Relaxed structures: SnSe

Sheets with different numbers of (100) layers were taken from layered SnSe, stacked as in the bulk. Each sheet stands free in vacuum, and its atoms and in-plane lattice relaxed.

SnSe (Pnma), relaxed in rVV10:
{"group": "Pnma", "cell": {"a": 11.916, "b": 4.256, "c": 4.551}, "sites": [["Se", "4c", 0.144, 0.25, 0.5294], ["Sn", "4c", 0.1223, 0.75, 0.1158]]}

A sheet of SnSe (Pnma), 1 layer, relaxed in rVV10:
4
Lattice="4.3179 0 0 0 4.4394 0 0 0 16.0511" pbc="T T F"
Sn 1.079 3.986 6.612
Se 3.238 2.017 6.694
Sn 3.238 1.766 9.439
Se 1.079 4.237 9.357

A sheet of SnSe (Pnma), 2 layers, relaxed in rVV10:
8
Lattice="4.2888 0 0 0 4.4891 0 0 0 21.9884" pbc="T T F"
Sn 1.072 4.064 6.567
Se 3.217 2.133 6.733
Se 1.072 4.381 9.316
Sn 3.217 1.805 9.504
Sn 1.072 2.684 12.484
Se 3.217 0.108 12.673
Se 1.072 2.356 15.255
Sn 3.217 0.425 15.421

A sheet of SnSe (Pnma), 3 layers, relaxed in rVV10:
12
Lattice="4.277 0 0 0 4.5098 0 0 0 27.9256" pbc="T T F"
Sn 1.069 4.04 6.561
Se 3.208 2.11 6.732
Se 1.069 4.369 9.311
Sn 3.208 1.77 9.507
Sn 1.069 2.726 12.449
Se 3.208 0.102 12.695
Se 1.069 2.357 15.231
Sn 3.208 0.471 15.476
Sn 1.069 4.025 18.418
Se 3.208 2.114 18.615
Se 1.069 4.365 21.194
Sn 3.208 1.785 21.365
